Relaxed structures: Y5Se5S2

In Y5Se5S2, one S atom in 6 was replaced by P or Te. All runs used one cell of 36 atoms, in which the atoms and the lattice relaxed.

Y5Se5S2 (C2/m), relaxed in r2SCAN:
{"group": "C2/m", "cell": {"a": 13.243, "b": 3.947, "c": 11.922, "beta": 105.3}, "sites": [["S", "4i", 0.0406, 0, 0.7884], ["Se", "2d", 0, 0.5, 0.5], ["Se", "4i", 0.1608, 0.5, 0.0521], ["Se", "4i", 0.2438, 0.5, 0.3527], ["Y", "2a", 0, 0, 0], ["Y", "4i", 0.1099, 0, 0.4145], ["Y", "4i", 0.1904, 0.5, 0.8089]]}

Y5Se5S2 (C2/m), relaxed in PBEsol:
{"group": "C2/m", "cell": {"a": 13.071, "b": 3.902, "c": 11.776, "beta": 105.52}, "sites": [["S", "4i", 0.0399, 0, 0.7883], ["Se", "2d", 0, 0.5, 0.5], ["Se", "4i", 0.1622, 0.5, 0.0518], ["Se", "4i", 0.2439, 0.5, 0.3512], ["Y", "2a", 0, 0, 0], ["Y", "4i", 0.1106, 0, 0.4144], ["Y", "4i", 0.1898, 0.5, 0.8073]]}

Y5Se5S2 (C2/m), relaxed in HSE12:
{"group": "C2/m", "cell": {"a": 13.208, "b": 3.936, "c": 11.873, "beta": 105.25}, "sites": [["S", "4i", 0.041, 0, 0.7885], ["Se", "2d", 0, 0.5, 0.5], ["Se", "4i", 0.1611, 0.5, 0.0517], ["Se", "4i", 0.2441, 0.5, 0.3526], ["Y", "2a", 0, 0, 0], ["Y", "4i", 0.1096, 0, 0.4148], ["Y", "4i", 0.1903, 0.5, 0.8088]]}

Y5Se5S2 (C2/m), relaxed in HSE06:
{"group": "C2/m", "cell": {"a": 13.214, "b": 3.938, "c": 11.882, "beta": 105.27}, "sites": [["S", "4i", 0.0409, 0, 0.7885], ["Se", "2d", 0, 0.5, 0.5], ["Se", "4i", 0.1612, 0.5, 0.0517], ["Se", "4i", 0.2441, 0.5, 0.3525], ["Y", "2a", 0, 0, 0], ["Y", "4i", 0.1097, 0, 0.4146], ["Y", "4i", 0.1903, 0.5, 0.8089]]}

P substituting for S in Y5Se5S2 (C2/m), 1 in 6, relaxed in r2SCAN:
36
Lattice="6.6111 -5.9434 -0.0057 -6.6111 -5.9434 0.0057 3.1573 0 -11.5368" pbc="T T T"
Se 5.132 -9.89 -10.896
Se 5.139 -5.943 -10.924
Se 5.132 -1.997 -10.896
Y 6.699 -7.92 -9.28
Y 0.06 -5.943 -9.313
Y 6.699 -3.966 -9.28
S 1.972 -7.908 -9.105
S 8.588 -5.943 -9.104
S 1.972 -3.979 -9.105
Se 5.229 -5.943 -7.487
Se -1.36 -7.917 -7.449
Se -1.36 -3.97 -7.449
Y 3.307 -7.923 -6.761
Y -3.312 -5.943 -6.754
Y 3.307 -3.964 -6.761
Se 1.496 -9.9 -5.916
Se 1.496 -1.987 -5.916
Se 1.545 -5.943 -5.819
Y -0.153 -7.927 -4.766
Y 6.454 -5.943 -4.762
Y -0.153 -3.959 -4.766
Se 4.479 -7.94 -4.084
Se -2.099 -5.943 -4.084
Se 4.479 -3.947 -4.084
P -5.428 -5.943 -2.458
S 1.224 -7.885 -2.445
S 1.224 -4.002 -2.445
Y -3.547 -7.888 -2.169
Y 3.169 -5.943 -2.168
Y -3.547 -3.999 -2.169
Se -1.95 -9.897 -0.56
Se -1.936 -5.943 -0.58
Se -1.95 -1.99 -0.56
Y 0.023 -7.927 -0.004
Y -6.568 -5.943 -0.03
Y 0.023 -3.96 -0.004

P substituting for S in Y5Se5S2 (C2/m), 1 in 6, relaxed in PBEsol:
36
Lattice="6.5229 -5.8746 -0.022 -6.5229 -5.8746 0.022 3.1437 0 -11.3878" pbc="T T T"
Se 5.124 -9.775 -10.751
Se 5.137 -5.875 -10.774
Se 5.124 -1.974 -10.751
Y 6.653 -7.831 -9.113
Y 0.096 -5.875 -9.137
Y 6.653 -3.918 -9.113
S 1.99 -7.811 -8.995
S 8.521 -5.875 -9.012
S 1.99 -3.938 -8.995
Se -1.336 -7.822 -7.356
Se 5.157 -5.875 -7.416
Se -1.336 -3.927 -7.356
Y 3.273 -7.834 -6.677
Y -3.257 -5.875 -6.651
Y 3.273 -3.915 -6.677
Se 1.425 -9.787 -5.931
Se 1.425 -1.962 -5.931
Se 1.495 -5.875 -5.8
Y -0.156 -7.837 -4.696
Y 6.349 -5.875 -4.728
Y -0.156 -3.913 -4.696
Se 4.409 -7.853 -4.016
Se -2.081 -5.875 -3.997
Se 4.409 -3.897 -4.016
S 1.222 -7.789 -2.422
P -5.353 -5.875 -2.43
S 1.222 -3.96 -2.422
Y -3.472 -7.803 -2.122
Y 3.157 -5.875 -2.139
Y -3.472 -3.946 -2.122
Se -1.915 -5.875 -0.552
Se -1.925 -9.779 -0.528
Se -1.925 -1.97 -0.528
Y 0.044 -7.833 -0.008
Y -6.462 -5.875 -0.013
Y 0.044 -3.917 -0.008

P substituting for S in Y5Se5S2 (C2/m), 1 in 6, relaxed in HSE12:
36
Lattice="6.5949 -5.9286 -0.0052 -6.5949 -5.9286 0.0052 3.1487 0 -11.4923" pbc="T T T"
Se 5.126 -9.864 -10.853
Se 5.136 -5.929 -10.883
Se 5.126 -1.993 -10.853
Y 0.062 -5.929 -9.271
Y 6.687 -7.902 -9.232
Y 6.687 -3.956 -9.232
S 1.964 -7.886 -9.074
S 8.565 -5.929 -9.072
S 1.964 -3.971 -9.074
Se 5.213 -5.929 -7.458
Se -1.357 -7.896 -7.418
Se -1.357 -3.961 -7.418
Y 3.293 -7.904 -6.735
Y -3.308 -5.929 -6.727
Y 3.293 -3.954 -6.735
Se 1.475 -9.875 -5.922
Se 1.475 -1.982 -5.922
Se 1.531 -5.929 -5.81
Y -0.151 -7.908 -4.747
Y 6.435 -5.929 -4.75
Y -0.151 -3.949 -4.747
Se 4.462 -7.922 -4.067
Se -2.098 -5.929 -4.066
Se 4.462 -3.935 -4.067
P -5.414 -5.929 -2.452
S 1.231 -7.864 -2.435
S 1.231 -3.994 -2.435
Y -3.536 -7.868 -2.153
Y 3.168 -5.929 -2.154
Y -3.536 -3.99 -2.153
Se -1.933 -5.929 -0.57
Se -1.947 -9.87 -0.549
Se -1.947 -1.987 -0.549
Y 0.029 -7.907 -0.005
Y -6.548 -5.929 -0.028
Y 0.029 -3.95 -0.005

P substituting for S in Y5Se5S2 (C2/m), 1 in 6, relaxed in HSE06:
36
Lattice="6.5972 -5.9312 -0.0061 -6.5972 -5.9312 0.0061 3.1514 0 -11.4995" pbc="T T T"
Se 5.131 -9.869 -10.859
Se 5.141 -5.931 -10.889
Se 5.131 -1.994 -10.859
Y 0.064 -5.931 -9.275
Y 6.692 -7.905 -9.236
Y 6.692 -3.957 -9.236
S 1.968 -7.89 -9.08
S 8.571 -5.931 -9.079
S 1.968 -3.973 -9.08
Se 5.215 -5.931 -7.464
Se -1.358 -7.9 -7.423
Se -1.358 -3.963 -7.423
Y 3.296 -7.907 -6.74
Y -3.308 -5.931 -6.731
Y 3.296 -3.955 -6.74
Se 1.473 -9.879 -5.929
Se 1.473 -1.983 -5.929
Se 1.531 -5.931 -5.816
Y 6.436 -5.931 -4.752
Y -0.152 -7.911 -4.749
Y -0.152 -3.951 -4.749
Se 4.463 -7.926 -4.069
Se -2.1 -5.931 -4.067
Se 4.463 -3.937 -4.069
P -5.415 -5.931 -2.453
S 1.231 -7.867 -2.437
S 1.231 -3.995 -2.437
Y -3.537 -7.872 -2.153
Y 3.17 -5.931 -2.154
Y -3.537 -3.991 -2.153
Se -1.934 -5.931 -0.57
Se -1.948 -9.875 -0.548
Se -1.948 -1.988 -0.548
Y 0.03 -7.91 -0.005
Y -6.55 -5.931 -0.028
Y 0.03 -3.952 -0.005

Te substituting for S in Y5Se5S2 (C2/m), 1 in 6, relaxed in r2SCAN:
36
Lattice="6.6524 -5.933 0.0142 -6.6524 -5.933 -0.0142 3.1423 0 -11.6172" pbc="T T T"
Y -3.514 -5.933 -11.406
Se 5.16 -9.881 -10.954
Se 5.179 -5.933 -11.015
Se 5.16 -1.985 -10.954
Y 0.04 -5.933 -9.362
Y 6.675 -7.933 -9.317
Y 6.675 -3.933 -9.317
S 1.954 -7.903 -9.194
S 1.954 -3.963 -9.194
S 8.549 -5.933 -9.046
Se 5.117 -5.933 -7.647
Se -1.4 -7.896 -7.491
Se -1.4 -3.97 -7.491
Y 3.237 -7.938 -6.829
Y -3.354 -5.933 -6.755
Y 3.237 -3.928 -6.829
Se 1.425 -9.891 -6.026
Se 1.425 -1.975 -6.026
Se 1.518 -5.933 -5.876
Y 6.323 -5.933 -5.087
Y -0.147 -7.914 -4.796
Y -0.147 -3.952 -4.796
Se 4.474 -7.924 -4.129
Se -2.128 -5.933 -4.088
Se 4.474 -3.942 -4.129
S 1.274 -7.895 -2.461
Te -5.564 -5.933 -2.545
S 1.274 -3.971 -2.461
Y 3.212 -5.933 -2.159
Y -3.373 -7.985 -2.123
Y -3.373 -3.881 -2.123
Se -1.913 -5.933 -0.582
Se -1.911 -9.906 -0.543
Se -1.911 -1.96 -0.543
Y 0.067 -7.905 -0.011
Y 0.067 -3.961 -0.011

Te substituting for S in Y5Se5S2 (C2/m), 1 in 6, relaxed in PBEsol:
36
Lattice="6.5653 -5.8646 -0.0002 -6.5653 -5.8646 0.0002 3.1259 0 -11.4596" pbc="T T T"
Y -3.422 -5.865 -11.229
Se 5.174 -5.865 -10.862
Se -1.414 -7.825 -10.801
Se -1.414 -3.904 -10.801
Y 0.08 -5.865 -9.176
S 1.971 -7.811 -9.078
Y 6.628 -7.841 -9.148
S 1.971 -3.918 -9.078
Y 6.628 -3.889 -9.148
S 8.476 -5.865 -8.93
Se 5.035 -5.865 -7.589
Se -1.376 -7.8 -7.39
Se -1.376 -3.929 -7.39
Y 3.206 -7.848 -6.739
Y 3.206 -3.881 -6.739
Y -3.297 -5.865 -6.64
Se 1.36 -9.776 -6.025
Se 1.36 -1.953 -6.025
Se 1.467 -5.865 -5.85
Y 6.216 -5.865 -5.049
Y -0.152 -7.826 -4.721
Y -0.152 -3.903 -4.721
Se 4.405 -7.833 -4.062
Se 4.405 -3.896 -4.062
Se -2.11 -5.865 -3.994
Te -5.505 -5.865 -2.515
S 1.272 -7.801 -2.439
S 1.272 -3.928 -2.439
Y -3.314 -7.888 -2.079
Y 3.202 -5.865 -2.135
Y -3.314 -3.841 -2.079
Se -1.883 -9.793 -0.514
Se -1.892 -5.865 -0.547
Se -1.883 -1.936 -0.514
Y 0.089 -7.814 -0.017
Y 0.089 -3.915 -0.017

Te substituting for S in Y5Se5S2 (C2/m), 1 in 6, relaxed in HSE12:
36
Lattice="6.6352 -5.9168 0.016 -6.6352 -5.9168 -0.016 3.1309 0 -11.568" pbc="T T T"
Y -3.507 -5.917 -11.358
Se 5.173 -5.917 -10.971
Se 5.152 -9.855 -10.91
Se 5.152 -1.978 -10.91
Y 6.66 -7.911 -9.267
Y 0.045 -5.917 -9.314
Y 6.66 -3.922 -9.267
S 1.945 -7.881 -9.159
S 1.945 -3.952 -9.159
S 8.522 -5.917 -9.005
Se 5.098 -5.917 -7.621
Se -1.399 -7.873 -7.46
Se -1.399 -3.961 -7.46
Y 3.222 -7.916 -6.796
Y 3.222 -3.918 -6.796
Y -3.353 -5.917 -6.721
Se 1.406 -9.864 -6.02
Se 1.406 -1.969 -6.02
Se 1.503 -5.917 -5.864
Y 6.304 -5.917 -5.072
Y -0.145 -7.892 -4.778
Y -0.145 -3.941 -4.778
Se 4.458 -7.902 -4.108
Se -2.126 -5.917 -4.063
Se 4.458 -3.932 -4.108
Te -5.55 -5.917 -2.537
S 1.279 -7.873 -2.45
S 1.279 -3.961 -2.45
Y -3.365 -7.961 -2.112
Y 3.208 -5.917 -2.148
Y -3.365 -3.873 -2.112
Se -1.911 -5.917 -0.572
Se -1.909 -9.879 -0.533
Se -1.909 -1.955 -0.533
Y 0.072 -7.883 -0.013
Y 0.072 -3.951 -0.013

Te substituting for S in Y5Se5S2 (C2/m), 1 in 6, relaxed in HSE06:
36
Lattice="6.6383 -5.9197 0.0147 -6.6383 -5.9197 -0.0147 3.1347 0 -11.5753" pbc="T T T"
Y -3.505 -5.92 -11.363
Se 5.179 -5.92 -10.976
Se 5.159 -9.86 -10.916
Se 5.159 -1.979 -10.916
Y 6.667 -7.915 -9.271
Y 0.047 -5.92 -9.318
Y 6.667 -3.924 -9.271
S 1.949 -7.885 -9.165
S 1.949 -3.955 -9.165
S 8.529 -5.92 -9.012
Se 5.099 -5.92 -7.628
Se -1.399 -7.876 -7.463
Se -1.399 -3.963 -7.463
Y 3.225 -7.92 -6.803
Y 3.225 -3.919 -6.803
Y -3.352 -5.92 -6.725
Se 1.404 -9.869 -6.03
Se 1.404 -1.971 -6.03
Se 1.503 -5.92 -5.87
Y 6.304 -5.92 -5.076
Y -0.146 -7.896 -4.779
Y -0.146 -3.943 -4.779
Se 4.46 -7.906 -4.111
Se -2.128 -5.92 -4.065
Se 4.46 -3.933 -4.111
S 1.28 -7.876 -2.452
Te -5.552 -5.92 -2.539
S 1.28 -3.963 -2.452
Y -3.365 -7.965 -2.11
Y 3.212 -5.92 -2.148
Y -3.365 -3.874 -2.11
Se -1.912 -5.92 -0.571
Se -1.909 -9.884 -0.532
Se -1.909 -1.956 -0.532
Y 0.073 -7.887 -0.014
Y 0.073 -3.953 -0.014
